Relaxed structures from a DFT study of Mo on Ta's site in Ta3N5 (Cmcm)

They can include metastable forms and reference structures, such as a clean host or a free molecule. Learned potentials proposed many of the starting structures, and made any amorphous part.

A periodic cell (MoN50Ta29, charge +1), relaxed in DD-RSH-CAM:
80
Lattice="0 -10.2616 0 0 0 10.2984 -9.6807 -5.1308 0" pbc="T T T"
Ta -7.722 -11.635 0.612
Ta -3.868 -11.632 0.61
Ta -9.677 -6.49 0.63
Ta -5.805 -6.5 0.609
Ta -1.953 -6.501 0.612
N -5.802 -12.244 0.763
N -7.75 -7.113 0.771
N -3.88 -7.113 0.762
N -0.002 -7.097 0.76
N -1.931 -1.982 0.77
N -7.73 -9.779 1.218
N -3.863 -9.784 1.211
N -0.001 -9.775 1.234
N -5.822 -4.653 1.212
N -1.959 -4.648 1.218
Ta -0.01 -8.195 2.524
N -7.742 -12.698 2.559
Ta -7.727 -8.254 2.572
Ta -3.876 -8.262 2.575
N -5.805 -7.577 2.579
N -1.944 -7.564 2.56
Ta -5.827 -3.13 2.574
Ta -1.975 -3.123 2.573
N -3.881 -2.447 2.579
N -0.002 -2.396 2.609
N -7.749 -9.773 3.936
N -3.872 -9.791 3.93
N -5.808 -4.662 3.93
N -1.925 -4.64 3.935
N -9.676 -14.884 3.984
N 0 -7.085 4.328
N -5.831 -12.258 4.396
N -7.741 -7.104 4.389
N -3.853 -7.127 4.396
N -1.944 -1.97 4.389
Ta -7.77 -11.626 4.527
Ta -3.895 -11.638 4.534
Ta -5.784 -6.51 4.531
Ta -1.907 -6.494 4.525
Ta 0 -1.432 4.476
Mo -0.003 -9.009 5.709
Ta -7.736 -8.88 5.77
Ta -3.854 -8.9 5.77
Ta -5.83 -3.768 5.766
Ta -1.946 -3.752 5.772
N -7.819 -13.456 5.909
N -5.797 -8.303 5.916
N -1.853 -8.325 5.9
N -9.678 -8.194 5.913
N -3.877 -3.171 5.917
N -3.875 -10.751 6.364
N -7.775 -10.743 6.358
N -5.813 -5.621 6.362
N -1.909 -5.614 6.358
N -0.002 -0.373 6.422
N -5.827 -12.963 7.701
Ta -7.762 -12.269 7.72
Ta -3.875 -12.281 7.723
N -7.738 -7.818 7.723
N -3.844 -7.832 7.697
Ta -5.779 -7.149 7.72
Ta -1.889 -7.136 7.721
N -1.935 -2.689 7.722
N -9.676 -12.948 7.753
Ta -9.665 -7.17 7.794
N -7.737 -10.738 9.079
N -3.867 -10.747 9.078
N -9.676 -5.611 9.083
N -5.802 -5.617 9.076
N -1.929 -5.608 9.077
N -7.743 -13.407 9.538
N -9.678 -8.284 9.529
N -5.798 -8.287 9.524
N -1.933 -8.277 9.537
N -3.878 -3.157 9.525
Ta -7.728 -8.892 9.684
Ta -3.865 -8.893 9.676
Ta -0.002 -8.873 9.67
Ta -5.818 -3.764 9.674
Ta -1.955 -3.761 9.683

A periodic cell (MoN50Ta29, charge -1, net moment 2 μB), relaxed in DD-RSH-CAM:
80
Lattice="0 -10.2616 0 0 0 10.2984 -9.6807 -5.1308 0" pbc="T T T"
Ta -7.739 -11.634 0.61
Ta -3.869 -11.633 0.615
Ta -9.679 -6.496 0.623
Ta -5.806 -6.506 0.618
Ta -1.934 -6.506 0.614
N -5.806 -12.24 0.764
N -7.748 -7.109 0.765
N -3.877 -7.111 0.762
N -0.001 -7.101 0.762
N -1.938 -1.979 0.765
N -7.749 -9.783 1.22
N -3.881 -9.783 1.217
N -0.002 -9.78 1.215
N -5.807 -4.653 1.216
N -1.941 -4.653 1.218
N -7.742 -12.703 2.567
Ta -7.768 -8.257 2.579
Ta -3.893 -8.253 2.576
Ta -0.017 -8.242 2.567
N -5.816 -7.569 2.57
N -1.949 -7.575 2.566
Ta -5.82 -3.12 2.577
Ta -1.944 -3.124 2.581
N -0.006 -2.465 2.565
N -3.875 -2.433 2.573
N -7.728 -9.784 3.935
N -3.868 -9.784 3.93
N -0.004 -9.793 3.899
N -5.816 -4.653 3.929
N -1.961 -4.654 3.933
N -0.003 -7.055 4.334
N -5.807 -12.249 4.38
N -7.745 -7.108 4.384
N -3.878 -7.113 4.378
N -1.938 -1.982 4.387
Ta -7.755 -11.647 4.537
Ta -3.868 -11.634 4.533
Ta -5.808 -6.499 4.536
Ta -1.927 -6.51 4.54
Ta -9.674 -6.483 4.574
Mo -0.007 -8.893 5.695
Ta -7.736 -8.892 5.762
Ta -3.847 -8.882 5.77
Ta -5.833 -3.753 5.773
Ta -1.941 -3.759 5.764
N -7.754 -13.404 5.916
N -9.675 -8.322 5.917
N -5.796 -8.287 5.921
N -1.92 -8.276 5.921
N -3.875 -3.153 5.914
N -7.731 -10.742 6.367
N -3.862 -10.741 6.365
N -9.662 -5.636 6.372
N -5.813 -5.612 6.366
N -1.937 -5.613 6.367
N -5.802 -12.965 7.72
Ta -7.751 -12.277 7.711
Ta -3.861 -12.276 7.717
N -7.733 -7.827 7.725
N -3.866 -7.833 7.727
Ta -9.664 -7.135 7.702
Ta -5.79 -7.147 7.723
Ta -1.896 -7.144 7.718
N -1.933 -2.694 7.719
N -9.673 -12.902 7.792
N -7.734 -10.741 9.08
N -3.869 -10.743 9.077
N -9.68 -5.614 9.083
N -5.8 -5.611 9.079
N -1.935 -5.61 9.081
N -7.732 -13.416 9.542
N -9.678 -8.286 9.533
N -5.809 -8.282 9.534
N -1.94 -8.288 9.542
N -3.865 -3.149 9.532
Ta -7.753 -8.89 9.681
Ta -3.876 -8.89 9.676
Ta -0.001 -8.892 9.657
Ta -5.807 -3.76 9.679
Ta -1.933 -3.76 9.682

A periodic cell (MoN50Ta29, charge -2, net moment 3 μB), relaxed in DD-RSH-CAM:
80
Lattice="0 -10.2616 0 0 0 10.2984 -9.6807 -5.1308 0" pbc="T T T"
Ta -7.744 -11.635 0.613
Ta -3.862 -11.638 0.616
Ta -9.677 -6.497 0.617
Ta -5.808 -6.508 0.619
Ta -1.925 -6.508 0.614
N 0 -7.103 0.741
N -5.804 -12.244 0.764
N -7.748 -7.109 0.768
N -3.876 -7.113 0.761
N -1.935 -1.977 0.77
N -7.754 -9.79 1.225
N -3.884 -9.785 1.217
N 0 -9.774 1.197
N -5.801 -4.654 1.219
N -1.933 -4.659 1.222
N -7.738 -12.698 2.57
Ta -7.775 -8.261 2.58
Ta -0.013 -8.262 2.594
Ta -3.893 -8.249 2.573
N -5.819 -7.571 2.565
N -1.947 -7.57 2.567
Ta -5.814 -3.117 2.579
Ta -1.934 -3.127 2.582
N -0.003 -2.477 2.559
N -3.865 -2.438 2.567
N -0.004 -9.791 3.841
N -7.719 -9.785 3.942
N -3.874 -9.783 3.925
N -5.804 -4.652 3.928
N -1.964 -4.656 3.939
N -5.786 -12.241 4.363
N -7.757 -7.093 4.378
N -3.894 -7.109 4.362
N -0.001 -7.04 4.355
N -1.925 -1.971 4.381
Ta -3.854 -11.631 4.535
Ta -5.822 -6.501 4.535
Ta -7.742 -11.661 4.551
Ta -1.938 -6.528 4.554
Ta -9.675 -6.428 4.586
Mo 0 -8.845 5.739
Ta -7.748 -8.898 5.757
Ta -3.877 -8.881 5.761
Ta -5.803 -3.75 5.767
Ta -1.93 -3.763 5.754
N -7.679 -13.377 5.908
N -9.676 -8.339 5.92
N -5.816 -8.269 5.914
N -2 -8.245 5.917
N -3.859 -3.139 5.914
N -7.722 -10.739 6.376
N -3.865 -10.743 6.365
N -9.675 -5.655 6.402
N -5.807 -5.611 6.364
N -1.949 -5.607 6.375
N -5.782 -12.966 7.738
Ta -7.736 -12.289 7.7
Ta -3.849 -12.276 7.718
N -7.736 -7.853 7.741
N -3.896 -7.84 7.739
Ta -1.916 -7.16 7.701
Ta -9.671 -7.132 7.686
Ta -5.806 -7.146 7.72
N -1.935 -2.709 7.733
N -9.675 -12.892 7.765
N -7.723 -10.746 9.081
N -3.868 -10.743 9.08
N -9.677 -5.617 9.085
N -5.807 -5.613 9.079
N -1.95 -5.615 9.08
N -7.731 -13.424 9.529
N -5.814 -8.28 9.547
N -1.943 -8.294 9.527
N -3.863 -3.15 9.543
N 0 -3.165 9.555
Ta -7.759 -8.894 9.672
Ta -3.884 -8.89 9.678
Ta -0.002 -8.894 9.656
Ta -5.804 -3.762 9.681
Ta -1.929 -3.768 9.676

A periodic cell (MoN50Ta29, charge -3), relaxed in DD-RSH-CAM:
80
Lattice="0 -10.2616 0 0 0 10.2984 -9.6807 -5.1308 0" pbc="T T T"
Ta -7.753 -11.656 0.64
Ta -3.863 -11.647 0.62
Ta -5.821 -6.521 0.625
Ta -1.924 -6.53 0.641
Ta -0.003 -1.366 0.642
N -0.005 -7.078 0.738
N -5.798 -12.261 0.758
N -7.757 -7.118 0.761
N -3.895 -7.13 0.755
N -1.941 -1.986 0.764
N -9.677 -14.906 1.172
N -7.755 -9.798 1.222
N -3.905 -9.796 1.216
N -5.797 -4.666 1.217
N -1.95 -4.668 1.218
N -1.979 -7.616 2.544
N -0.011 -2.533 2.545
N -7.715 -12.736 2.551
Ta -7.779 -8.292 2.599
Ta -3.904 -8.259 2.574
N -5.833 -7.567 2.563
Ta -1.936 -3.16 2.602
Ta -5.812 -3.13 2.58
N -3.867 -2.42 2.567
Ta -0.02 -8.258 2.659
N -0.029 -9.865 3.753
N -3.869 -9.792 3.932
N -5.824 -4.664 3.934
N -2.05 -4.659 3.949
N -7.656 -9.787 3.953
N -0.007 -6.756 4.152
N -5.79 -12.271 4.375
N -7.762 -7.097 4.391
N -3.904 -7.128 4.368
N -1.937 -1.977 4.394
Ta -3.873 -11.643 4.529
Ta -5.82 -6.51 4.543
Ta -7.787 -11.721 4.609
Ta -1.909 -6.593 4.614
Ta -0.001 -1.327 4.659
Mo -0.009 -8.756 5.379
Ta -7.754 -8.917 5.733
Ta -1.945 -3.786 5.729
Ta -3.871 -8.888 5.768
Ta -5.826 -3.751 5.775
N -7.773 -13.435 5.922
N -5.812 -8.295 5.929
N -1.926 -8.304 5.928
N -3.876 -3.165 5.925
N -0.004 -3.209 5.911
N -7.779 -10.755 6.392
N -3.889 -10.747 6.364
N -9.676 -5.591 6.378
N -5.804 -5.616 6.367
N -1.904 -5.626 6.391
N -5.807 -12.976 7.721
Ta -7.774 -12.286 7.733
Ta -3.86 -12.282 7.721
N -7.75 -7.812 7.734
N -3.885 -7.849 7.728
Ta -5.814 -7.154 7.728
Ta -1.889 -7.157 7.732
N -1.937 -2.672 7.724
Ta 0.001 -1.95 7.678
N -0.001 -7.717 7.809
N -7.715 -10.751 9.093
N -3.875 -10.749 9.076
N -5.81 -5.619 9.08
N -1.967 -5.621 9.093
N -0.011 -0.491 9.086
N -7.735 -13.434 9.545
N -5.822 -8.289 9.535
N -1.952 -8.304 9.545
N -3.869 -3.158 9.529
N -0.007 -3.175 9.537
Ta -7.777 -8.899 9.678
Ta -3.891 -8.895 9.677
Ta -0.01 -8.899 9.667
Ta -5.811 -3.767 9.684
Ta -1.93 -3.772 9.68

A periodic cell (MoN50Ta29, net moment 1 μB), relaxed in DD-RSH-CAM:
80
Lattice="0 -10.2616 0 0 0 10.2984 -9.6807 -5.1308 0" pbc="T T T"
Ta -7.739 -11.639 0.616
Ta -3.869 -11.634 0.611
Ta -9.679 -6.498 0.618
Ta -5.807 -6.504 0.615
Ta -1.935 -6.507 0.617
N -5.808 -12.241 0.761
N -7.751 -7.115 0.764
N -3.876 -7.11 0.76
N -0.002 -7.115 0.763
N -1.935 -1.983 0.765
N -7.744 -9.781 1.22
N -3.867 -9.783 1.213
N -0.003 -9.785 1.217
N -5.817 -4.654 1.212
N -1.943 -4.651 1.22
N -7.746 -12.695 2.563
Ta -7.742 -8.254 2.578
Ta -3.885 -8.254 2.574
Ta -0.017 -8.246 2.588
N -5.813 -7.579 2.568
N -1.945 -7.566 2.564
Ta -5.829 -3.123 2.576
Ta -1.968 -3.122 2.58
N -3.878 -2.445 2.571
N -0.005 -2.404 2.597
N -7.746 -9.775 3.936
N -3.877 -9.783 3.927
N -0.006 -9.769 3.941
N -5.813 -4.655 3.927
N -1.939 -4.644 3.936
N -5.814 -12.246 4.379
N -7.743 -7.096 4.38
N -3.871 -7.111 4.378
N -0.001 -7.084 4.351
N -1.942 -1.969 4.383
Ta -7.764 -11.642 4.534
Ta -3.877 -11.632 4.534
Ta -9.676 -6.495 4.465
Ta -5.797 -6.5 4.54
Ta -1.915 -6.509 4.534
Mo -0.003 -8.982 5.825
Ta -7.741 -8.876 5.76
Ta -3.848 -8.883 5.761
Ta -5.835 -3.753 5.761
Ta -1.939 -3.742 5.762
N -7.758 -13.413 5.902
N -5.802 -8.287 5.917
N -1.913 -8.282 5.901
N -9.675 -8.22 5.917
N -3.871 -3.152 5.915
N -7.757 -10.733 6.362
N -3.863 -10.74 6.363
N -5.805 -5.611 6.363
N -1.916 -5.602 6.362
N -9.673 -5.542 6.397
N -9.672 -12.959 7.723
N -5.808 -12.955 7.715
Ta -7.74 -12.273 7.704
Ta -3.862 -12.275 7.716
N -7.735 -7.819 7.728
N -3.857 -7.821 7.717
Ta -5.786 -7.145 7.721
Ta -1.906 -7.141 7.704
N -1.931 -2.689 7.726
Ta -9.663 -7.172 7.774
N -7.737 -10.743 9.076
N -3.867 -10.744 9.077
N -9.675 -5.613 9.077
N -5.808 -5.613 9.078
N -1.933 -5.613 9.077
N -7.742 -13.409 9.531
N -9.677 -8.293 9.522
N -5.8 -8.288 9.528
N -1.93 -8.279 9.53
N -3.872 -3.156 9.528
Ta -7.731 -8.901 9.684
Ta -3.866 -8.891 9.678
Ta -0.001 -8.879 9.686
Ta -5.815 -3.76 9.677
Ta -1.951 -3.77 9.683

A periodic cell (MoN50Ta29, charge -3, net moment 2 μB), relaxed in DD-RSH-CAM:
80
Lattice="0 -10.2616 0 0 0 10.2984 -9.6807 -5.1308 0" pbc="T T T"
Ta -7.755 -11.627 0.618
Ta -3.865 -11.629 0.621
Ta -9.673 -6.471 0.645
Ta -5.801 -6.498 0.622
Ta -1.912 -6.497 0.618
N 0 -7.076 0.743
N -5.805 -12.237 0.769
N -7.741 -7.093 0.773
N -3.874 -7.105 0.764
N -1.939 -1.963 0.776
N -9.663 -14.884 1.174
N -7.743 -9.778 1.23
N -3.883 -9.774 1.22
N -5.796 -4.643 1.223
N -1.94 -4.646 1.228
N -0.002 -2.504 2.548
N -7.726 -12.679 2.581
Ta -0.016 -8.255 2.633
Ta -7.786 -8.244 2.591
Ta -3.89 -8.233 2.582
N -5.815 -7.544 2.576
N -1.956 -7.547 2.574
Ta -5.813 -3.101 2.587
Ta -1.923 -3.109 2.594
N -3.864 -2.411 2.579
N -0.043 -9.82 3.72
N -7.703 -9.764 3.943
N -3.868 -9.772 3.925
N -5.808 -4.643 3.929
N -1.988 -4.64 3.94
N -5.788 -12.238 4.378
N -7.756 -7.069 4.403
N -3.89 -7.106 4.379
N 0.001 -6.961 4.354
N -1.927 -1.957 4.405
Ta -3.858 -11.618 4.545
Ta -5.818 -6.491 4.544
Ta -7.751 -11.64 4.553
Ta -1.927 -6.507 4.558
Ta -9.672 -6.384 4.666
Mo -9.674 -14.074 5.601
Ta -7.748 -8.889 5.764
Ta -3.855 -8.869 5.766
Ta -1.929 -3.752 5.757
Ta -5.819 -3.738 5.769
N -7.724 -13.388 5.894
N -9.676 -8.369 5.921
N -5.805 -8.265 5.918
N -1.949 -8.265 5.903
N -3.869 -3.131 5.919
N -7.702 -10.733 6.383
N -3.86 -10.732 6.376
N -5.806 -5.601 6.372
N -1.96 -5.603 6.379
N -9.669 -5.596 6.511
N -5.798 -12.968 7.727
Ta -7.756 -12.28 7.703
Ta -3.855 -12.273 7.72
N -7.727 -7.843 7.74
N -3.879 -7.839 7.726
Ta -1.892 -7.153 7.699
Ta -9.671 -7.114 7.679
Ta -5.798 -7.144 7.718
N -1.946 -2.702 7.732
N -9.672 -12.865 7.781
N -7.731 -10.734 9.087
N -3.873 -10.733 9.084
N -5.801 -5.604 9.081
N -1.942 -5.605 9.082
N -0.005 -0.489 9.112
N -7.728 -13.415 9.534
N -5.807 -8.268 9.544
N -1.942 -8.286 9.53
N -3.866 -3.138 9.543
Ta 0 -8.895 9.645
N 0.001 -3.172 9.562
Ta -7.768 -8.88 9.682
Ta -3.88 -8.878 9.683
Ta -5.807 -3.753 9.685
Ta -1.921 -3.759 9.685

A periodic cell (MoN50Ta29, charge -2, net moment 1 μB), relaxed in DD-RSH-CAM:
80
Lattice="0 -10.2616 0 0 0 10.2984 -9.6807 -5.1308 0" pbc="T T T"
Ta -7.748 -11.632 0.605
Ta -3.871 -11.634 0.617
Ta -5.806 -6.51 0.621
Ta -1.927 -6.508 0.609
Ta -0.002 -1.342 0.646
N -5.808 -12.244 0.765
N -7.749 -7.102 0.771
N -3.877 -7.113 0.762
N -0.001 -7.09 0.756
N -1.944 -1.975 0.772
N -9.675 -14.889 1.193
N -7.745 -9.783 1.224
N -3.882 -9.782 1.217
N -5.805 -4.652 1.218
N -1.944 -4.653 1.22
N -7.734 -12.696 2.577
Ta -7.788 -8.252 2.585
Ta -3.896 -8.25 2.581
Ta -0.009 -8.232 2.608
N -5.816 -7.556 2.574
N -1.956 -7.571 2.571
Ta -5.816 -3.117 2.582
Ta -1.93 -3.123 2.587
N -0.011 -2.51 2.553
N -3.876 -2.42 2.58
N -9.659 -14.955 3.759
N -7.712 -9.78 3.937
N -3.875 -9.787 3.926
N -5.814 -4.656 3.927
N -1.986 -4.651 3.935
N -0.002 -6.982 4.348
N -5.804 -12.256 4.388
N -7.755 -7.091 4.396
N -3.882 -7.117 4.384
N -1.93 -1.965 4.406
Ta -7.753 -11.644 4.544
Ta -3.869 -11.636 4.534
Ta -5.818 -6.501 4.535
Ta -1.931 -6.506 4.534
Ta -0.003 -1.294 4.667
Mo -0.015 -8.942 5.539
Ta -7.739 -8.893 5.757
Ta -3.847 -8.886 5.774
Ta -5.832 -3.756 5.778
Ta -1.934 -3.759 5.77
N -7.77 -13.428 5.904
N -9.673 -8.369 5.913
N -5.794 -8.286 5.919
N -1.903 -8.317 5.904
N -3.876 -3.155 5.915
N -7.707 -10.744 6.373
N -3.871 -10.743 6.368
N -5.811 -5.614 6.37
N -1.947 -5.621 6.367
N -9.609 -5.6 6.478
N -5.804 -12.975 7.711
Ta -7.762 -12.287 7.696
Ta -3.863 -12.282 7.719
N -7.726 -7.831 7.732
N -3.865 -7.847 7.718
Ta -5.789 -7.151 7.723
Ta -1.878 -7.152 7.701
Ta -9.656 -7.114 7.679
N -1.938 -2.696 7.718
N -9.673 -12.877 7.798
N -7.736 -10.741 9.081
N -3.876 -10.743 9.077
N -5.795 -5.612 9.079
N -1.937 -5.612 9.078
N -0.028 -0.496 9.107
N -7.731 -13.423 9.535
N -9.679 -8.301 9.547
N -5.806 -8.276 9.539
N -1.942 -8.289 9.538
N -3.868 -3.146 9.532
Ta -0.004 -8.903 9.647
Ta -7.766 -8.886 9.68
Ta -3.876 -8.888 9.676
Ta -5.811 -3.761 9.683
Ta -1.924 -3.759 9.68
